Relaxed structures: NaAgCl2

In NaAgCl2, every Na atom was replaced by Li or K. Each began in the structure of NaAgCl2, and the atoms and the lattice relaxed within its symmetry.

NaAgCl2 (R3m), relaxed in WC (SIESTA):
{"group": "R3m", "cell": {"a": 4.32, "c": 20.609}, "sites": [["Ag", "3a", 0, 0, 0.6262], ["Cl", "3a", 0, 0, 0.5016], ["Cl", "3a", 0, 0, 0.9953], ["Na", "3a", 0, 0, 0.1268]]}

LiAgCl2 (R3m), relaxed in optB88-vdW (CP2K):
{"group": "R3m", "cell": {"a": 3.997, "c": 20.613}, "sites": [["Ag", "3a", 0, 0, 0.3819], ["Cl", "3a", 0, 0, 0.5062], ["Cl", "3a", 0, 0, 0.9879], ["Li", "3a", 0, 0, 0.8739]]}
